Crystal record: Zr2SnPtTe8 (P3m1)

Zr2SnPtTe8 was derived from Zr2SnPtSe8 (P3m1; itself made from PtSe2 by substitution) by replacing Se by Te.

Our DFT code relaxed the cell in r2SCAN+D3(BJ), with our DFT code's soft PAW datasets, plane waves to 500 eV, Gaussian smearing of 0.1 eV. That geometry also served for TM (VASP). A copy was also relaxed with rVV10 (our DFT code).

Computing times, on virtual CPUs of a shared Intel Xeon server
Method | k-points | One run
r2SCAN+D3(BJ) (our DFT code) | 8×8×1 | 98 s on 1 CPU
rVV10 (our DFT code) | 8×8×1 | 80 s on 1 CPU
r2SCAN+rVV10 (VASP) | 8×8×1 | not given
TM (VASP) | 8×8×1 | not given
HSE12 (our DFT code) | 5×5×1 | 1.9 min on 2 CPUs
HSE06+D3(BJ) (VASP) | 5×5×1 | not given
One run is the wall time to compute the 12-atom cell from scratch, at fixed geometry with those k-points, plus any analysis of its bands, orbitals and charges, which differs between methods.

TM is Tao and Mo's meta-GGA, which comes from an expansion of the density matrix. The density of states is a broadened average over interpolated bands, and can be 20% or more from the value at the Fermi level itself.

data_Zr2SnPtTe8
_symmetry_space_group_name_H-M 'P3m1'
_symmetry_Int_Tables_number 156
_cell_length_a 4.038
_cell_length_b 4.038
_cell_length_c 25.305
_cell_angle_alpha 90
_cell_angle_beta 90
_cell_angle_gamma 120
loop_
_atom_site_label
_atom_site_fract_x
_atom_site_fract_y
_atom_site_fract_z
Te1 0.6667 0.3333 0.1817
Te2 0.3333 0.6667 0.0546
Te3 0.6667 0.3333 0.4444
Te4 0.3333 0.6667 0.3196
Te5 0.6667 0.3333 0.6979
Te6 0.3333 0.6667 0.5823
Te7 0.6667 0.3333 0.9147
Te8 0.3333 0.6667 0.8047
Zr1 0 0 0.2506
Zr2 0 0 0.5129
Sn1 0 0 0.9855
Pt1 0 0 0.7512

Property | r2SCAN+D3(BJ) | rVV10 | TM
Formation energy (eV/atom) | −0.671 | −0.522 | n/a
Volume per atom (Å³) | 29.78 | 30.85 | n/a
Bulk modulus (GPa) | n/a | 36 | n/a
Density of states within 0.4 eV of E_F (states/eV per atom) | 0.30 | 0.42 | 0.34
Shear modulus (GPa) | n/a | 15 | n/a
Highest phonon at Γ (cm⁻¹) | 221 | 201 | n/a

It has no band gap in r2SCAN+D3(BJ), and the states at the Fermi level are mainly Te p and Zr d.

At 0 K, r2SCAN+D3(BJ) finds no imaginary vibration at the zone centre.